Crystal record: La4Pt2CuAg5 (Fmm2)

This crystal was modelled from La2PtCu3 (Pmm2) by replacing 83.3% of the Cu by Ag in an ordered pattern.

The geometry is from r2SCAN (500 eV cutoff) under symmetry constraints. Values from the hybrid HSE06, PBEsol and the machine-learned potential PET-OMat-S follow a separate relaxation.

Computing times, on virtual CPUs of a shared AMD EPYC server
Method | k-points | One run
r2SCAN | 5×5×5 | 2.5 min on 1 CPU
PBEsol | 5×5×5 | 81 s on 1 CPU
HSE06 | 5×5×5 | 1.7 min on 8 CPUs
HISS | 5×5×5 | 1.8 min on 8 CPUs
PET-OMat-S | n/a | under 1 s on 1 CPU
One run is the wall time to compute the 12-atom cell from scratch, at fixed geometry with those k-points, plus any analysis of its bands, orbitals and charges, which differs between methods.

A machine-learned potential finds that this structure, once disturbed, distorts and gains at least 8 meV per atom. HSE06 tends to make a metal's bands too wide and its moments too large, so a GGA is often nearer to measurement. The density of states is a broadened average over interpolated bands, and can be 20% or more from the value at the Fermi level itself.

The crystal is orthorhombic (Fmm2). Its primitive cell in extended XYZ format, in Å:
12
Lattice="-3.7647 4.735 0 -3.7647 -4.735 0 3.7647 0 7.987" pbc="T T T"
Ag 1.882 0.103 5.349
Ag -1.882 -0.103 5.349
Ag -1.882 -2.368 1.234
Ag -1.882 2.368 1.122
Ag -1.882 2.368 6.511
Cu -1.882 -2.368 6.55
La 0 0 0.14
La -3.765 0 0.14
La -3.774 -2.368 3.786
La -3.755 2.368 3.786
Pt -5.647 -0.038 2.595
Pt -1.882 0.038 2.595

Formation energy (eV/atom): r2SCAN gives −0.514, HSE06 gives −0.526, PBEsol gives −0.440, PET-OMat-S gives −0.501
Volume per atom (Å³): r2SCAN gives 23.73, HSE06 gives 24.09, PBEsol gives 22.70, PET-OMat-S gives 24.15
Density of states within 0.4 eV of E_F (states/eV per atom): r2SCAN gives 0.65, HSE06 gives 0.56, PBEsol gives 0.67

It has no band gap in r2SCAN. It has none in HSE06 or HISS either.

At 0 K, r2SCAN finds it unstable, with imaginary vibration at the zone centre (down to 27i cm⁻¹).